Relaxed structures: V3Ga

In V3Ga, the spins of the V atoms were started parallel, alternating in sign from one plane of V to the next, or absent. The atoms, the lattice and the sizes of the moments relaxed in each state.

V3Ga (Pm-3n), spins ferromagnetic, relaxed in PBEsol (VASP):
{"group": "Pm-3n", "cell": {"a": 4.724}, "sites": [["Ga", "2a", 0, 0, 0], ["V", "6c", 0, 0.5, 0.25]]}

V3Ga (started in Pm-3n), spins alternating (111) planes, relaxed in PBEsol (VASP):
{"group": "R-3c", "cell": {"a": 6.681, "c": 8.184}, "sites": [["Ga", "6b", 0, 0, 0], ["V", "18e", 0, 0.2499, 0.75]]}

V3Ga (Pm-3n), no spin, relaxed in PBEsol (VASP):
{"group": "Pm-3n", "cell": {"a": 4.724}, "sites": [["Ga", "2a", 0, 0, 0], ["V", "6c", 0, 0.5, 0.25]]}
